Relaxed structures: Ti6GaAl5

One point defect at a time was put into Ti6GaAl5: Al vacancy (site 1 of 3); Ga-on-Al antisite (site 1 of 3); Al-on-Ti antisite (next to 6 Al, 2 Ga and 4 Ti). The perfect cell has 36 atoms. Its lattice was held, and the atoms relaxed.

A neutral Al vacancy (site 1 of 3) in Ti6GaAl5 (C2/m), 36-atom cell, relaxed in PBEsol:
35
Lattice="0 8.0357 0 5.929 0 5.9206 5.923 -4.0179 -5.9146" pbc="T T T"
Ti 4.936 -2.014 -4.923
Ti 4.936 2.014 -4.923
Ti 6.91 -1.987 -2.953
Al 4.933 0 -2.961
Ti 2.964 2.013 -2.957
Ti 6.91 1.987 -2.953
Ga 4.938 4.018 -2.964
Al 8.876 4.018 -2.962
Ti 2.964 6.023 -2.957
Ti 8.883 -1.999 -0.985
Al 2.967 0 -0.98
Al 6.907 0 -0.977
Ti 4.937 2.012 -0.986
Ti 8.883 1.999 -0.985
Al 2.948 4.018 -0.986
Al 6.926 4.018 -0.984
Ti 4.937 6.024 -0.986
Ti 6.912 -2.008 0.99
Al 1.01 0 1.002
Al 4.929 0 0.991
Al 8.89 0 0.996
Ti 2.967 2.039 0.99
Ti 6.912 2.008 0.99
Al 0.974 4.018 0.974
Al 4.95 4.018 0.993
Al 8.884 4.018 0.98
Ti 2.967 5.997 0.99
Ga 6.914 0 2.964
Ti 4.944 1.999 2.961
Ga 2.974 4.018 2.967
Al 6.917 4.018 2.961
Ti 4.944 6.037 2.961
Ti 6.918 1.991 4.93
Al 4.949 4.018 4.935
Ti 6.918 6.045 4.93

A neutral Ga-on-Al antisite (site 1 of 3) in Ti6GaAl5 (C2/m), 36-atom cell, relaxed in PBEsol:
36
Lattice="0 8.0357 0 5.929 0 5.9206 5.923 -4.0179 -5.9146" pbc="T T T"
Al 6.902 0 -4.936
Ti 6.914 -2.017 -2.957
Al 4.94 0 -2.963
Ti 6.914 2.017 -2.957
Ga 4.934 4.018 -2.955
Ti 8.893 -2.018 -0.984
Al 2.975 0 -0.983
Al 6.913 0 -0.985
Ti 4.938 2.015 -0.987
Ti 8.893 2.018 -0.984
Al 2.947 4.018 -0.982
Al 6.916 4.018 -0.977
Ga 10.846 4.018 -0.966
Ti 4.938 6.021 -0.987
Ti 6.915 -2.003 0.993
Ti 10.865 -2.026 0.99
Al 1 0 0.991
Al 4.933 0 0.98
Al 8.905 0 0.981
Ti 2.963 2.007 0.992
Ti 6.915 2.003 0.993
Ti 10.865 2.026 0.99
Al 4.943 4.018 0.998
Al 8.872 4.018 0.997
Ti 2.963 6.029 0.992
Ga 6.933 0 2.944
Ti 8.89 -2.008 2.962
Al 2.96 0 2.957
Ti 4.941 1.986 2.969
Ti 8.89 2.008 2.962
Ga 2.97 4.018 2.963
Al 6.907 4.018 2.97
Ti 4.941 6.05 2.969
Ti 6.91 1.982 4.931
Al 4.949 4.018 4.934
Ti 6.91 6.054 4.931

A neutral Al-on-Ti antisite (next to 6 Al, 2 Ga and 4 Ti) in Ti6GaAl5 (C2/m), 36-atom cell, relaxed in PBEsol:
36
Lattice="0 8.0357 0 5.929 0 5.9206 5.923 -4.0179 -5.9146" pbc="T T T"
Ti 4.942 -2.008 -4.919
Ti 4.985 2.013 -4.875
Ti 6.912 -2.009 -2.955
Al 4.932 -0.02 -2.957
Al 6.912 2.009 -2.955
Ga 4.92 4.048 -2.955
Ti 2.954 2.007 -2.949
Ti 4.942 -2.005 -0.991
Ti 8.882 -2.01 -0.992
Al 2.974 0 -0.976
Al 6.908 -0.022 -0.976
Al 10.867 0.015 -0.973
Ti 4.988 2.009 -1.039
Ti 8.839 2.005 -1.036
Al 2.959 4.019 -0.978
Al 6.917 4.04 -0.972
Al 10.85 4.001 -0.97
Ti 6.923 -2.002 1.01
Al 0.993 0.022 0.98
Al 4.927 0 0.98
Al 8.903 0.017 0.98
Ti 2.96 2.005 0.995
Ti 6.906 2.003 1.001
Al 0.985 3.996 0.976
Al 4.942 4.017 0.982
Al 8.886 4.003 0.983
Ti 2.913 6.027 1.042
Ti 8.87 -2 2.955
Al 2.97 0.02 2.961
Ga 6.915 0 2.962
Ti 4.96 2 2.97
Ga 2.981 3.988 2.959
Al 6.915 4.018 2.962
Ti 4.948 6.029 2.953
Ti 6.908 2.002 4.915
Ti 6.924 6.032 4.923
